Relaxed structures: MgCdZn3S5

In MgCdZn3S5, every S atom was replaced by Se or Te. Each began in the structure of MgCdZn3S5, and the atoms and the lattice relaxed within its symmetry.

MgCdZn3S5 (R3m), relaxed in SG4 (VASP):
{"group": "R3m", "cell": {"a": 3.879, "c": 48.046}, "sites": [["Cd", "3a", 0, 0, 0.597], ["Mg", "3a", 0, 0, 0.0031], ["S", "3a", 0, 0, 0.148], ["S", "3a", 0, 0, 0.3546], ["S", "3a", 0, 0, 0.5448], ["S", "3a", 0, 0, 0.7513], ["S", "3a", 0, 0, 0.9525], ["Zn", "3a", 0, 0, 0.1963], ["Zn", "3a", 0, 0, 0.4028], ["Zn", "3a", 0, 0, 0.7996]]}

MgCdZn3S5 (R3m), relaxed in LDA (CP2K):
{"group": "R3m", "cell": {"a": 3.853, "c": 47.752}, "sites": [["Cd", "3a", 0, 0, 0.5967], ["Mg", "3a", 0, 0, 0.0031], ["S", "3a", 0, 0, 0.1479], ["S", "3a", 0, 0, 0.3551], ["S", "3a", 0, 0, 0.5444], ["S", "3a", 0, 0, 0.7515], ["S", "3a", 0, 0, 0.9522], ["Zn", "3a", 0, 0, 0.1961], ["Zn", "3a", 0, 0, 0.4032], ["Zn", "3a", 0, 0, 0.7996]]}

MgCdZn3Se5 (R3m), relaxed in SG4 (VASP):
{"group": "R3m", "cell": {"a": 4.076, "c": 50.439}, "sites": [["Cd", "3a", 0, 0, 0.5971], ["Mg", "3a", 0, 0, 0.0027], ["Se", "3a", 0, 0, 0.1482], ["Se", "3a", 0, 0, 0.3545], ["Se", "3a", 0, 0, 0.5451], ["Se", "3a", 0, 0, 0.7513], ["Se", "3a", 0, 0, 0.952], ["Zn", "3a", 0, 0, 0.1966], ["Zn", "3a", 0, 0, 0.4028], ["Zn", "3a", 0, 0, 0.7997]]}

MgCdZn3Se5 (R3m), relaxed in LDA (CP2K):
{"group": "R3m", "cell": {"a": 4.048, "c": 50.058}, "sites": [["Cd", "3a", 0, 0, 0.5969], ["Mg", "3a", 0, 0, 0.0027], ["Se", "3a", 0, 0, 0.1482], ["Se", "3a", 0, 0, 0.3547], ["Se", "3a", 0, 0, 0.545], ["Se", "3a", 0, 0, 0.7514], ["Se", "3a", 0, 0, 0.9516], ["Zn", "3a", 0, 0, 0.1966], ["Zn", "3a", 0, 0, 0.4031], ["Zn", "3a", 0, 0, 0.7998]]}

MgCdZn3Te5 (R3m), relaxed in SG4 (VASP):
{"group": "R3m", "cell": {"a": 4.385, "c": 54.262}, "sites": [["Cd", "3a", 0, 0, 0.5969], ["Mg", "3a", 0, 0, 0.0021], ["Te", "3a", 0, 0, 0.1485], ["Te", "3a", 0, 0, 0.3547], ["Te", "3a", 0, 0, 0.5454], ["Te", "3a", 0, 0, 0.7516], ["Te", "3a", 0, 0, 0.9509], ["Zn", "3a", 0, 0, 0.1969], ["Zn", "3a", 0, 0, 0.4031], ["Zn", "3a", 0, 0, 0.8]]}

MgCdZn3Te5 (R3m), relaxed in LDA (CP2K):
{"group": "R3m", "cell": {"a": 4.361, "c": 53.942}, "sites": [["Cd", "3a", 0, 0, 0.5968], ["Mg", "3a", 0, 0, 0.002], ["Te", "3a", 0, 0, 0.1485], ["Te", "3a", 0, 0, 0.3548], ["Te", "3a", 0, 0, 0.5453], ["Te", "3a", 0, 0, 0.7516], ["Te", "3a", 0, 0, 0.9507], ["Zn", "3a", 0, 0, 0.197], ["Zn", "3a", 0, 0, 0.4033], ["Zn", "3a", 0, 0, 0.8]]}

MgCdZn3Se5 (R3m), held on the lattice of MgCdZn3S5, relaxed in r2SCAN (our DFT code):
{"group": "R3m", "cell": {"a": 3.904, "c": 48.328}, "sites": [["Cd", "3a", 0, 0, 0.5967], ["Mg", "3a", 0, 0, 0.003], ["Se", "3a", 0, 0, 0.148], ["Se", "3a", 0, 0, 0.3543], ["Se", "3a", 0, 0, 0.5448], ["Se", "3a", 0, 0, 0.7512], ["Se", "3a", 0, 0, 0.9529], ["Zn", "3a", 0, 0, 0.1966], ["Zn", "3a", 0, 0, 0.4029], ["Zn", "3a", 0, 0, 0.7997]]}

MgCdZn3Se5 (R3m), held on the lattice of MgCdZn3S5, relaxed in PBEsol (our DFT code):
{"group": "R3m", "cell": {"a": 3.88, "c": 48.054}, "sites": [["Cd", "3a", 0, 0, 0.5965], ["Mg", "3a", 0, 0, 0.0028], ["Se", "3a", 0, 0, 0.148], ["Se", "3a", 0, 0, 0.3546], ["Se", "3a", 0, 0, 0.5447], ["Se", "3a", 0, 0, 0.7513], ["Se", "3a", 0, 0, 0.9525], ["Zn", "3a", 0, 0, 0.1966], ["Zn", "3a", 0, 0, 0.4031], ["Zn", "3a", 0, 0, 0.7999]]}

MgCdZn3Se5 (R3m), held on the lattice of MgCdZn3S5, relaxed in SG4 (VASP):
{"group": "R3m", "cell": {"a": 3.879, "c": 48.045}, "sites": [["Cd", "3a", 0, 0, 0.5964], ["Mg", "3a", 0, 0, 0.0029], ["Se", "3a", 0, 0, 0.1479], ["Se", "3a", 0, 0, 0.3546], ["Se", "3a", 0, 0, 0.5446], ["Se", "3a", 0, 0, 0.7513], ["Se", "3a", 0, 0, 0.9527], ["Zn", "3a", 0, 0, 0.1966], ["Zn", "3a", 0, 0, 0.4031], ["Zn", "3a", 0, 0, 0.7999]]}

MgCdZn3Se5 (R3m), held on the lattice of MgCdZn3S5, relaxed in LDA (CP2K):
{"group": "R3m", "cell": {"a": 3.853, "c": 47.752}, "sites": [["Cd", "3a", 0, 0, 0.4036], ["Mg", "3a", 0, 0, 0.9973], ["Se", "3a", 0, 0, 0.0476], ["Se", "3a", 0, 0, 0.2487], ["Se", "3a", 0, 0, 0.4554], ["Se", "3a", 0, 0, 0.6453], ["Se", "3a", 0, 0, 0.852], ["Zn", "3a", 0, 0, 0.2001], ["Zn", "3a", 0, 0, 0.5967], ["Zn", "3a", 0, 0, 0.8034]]}
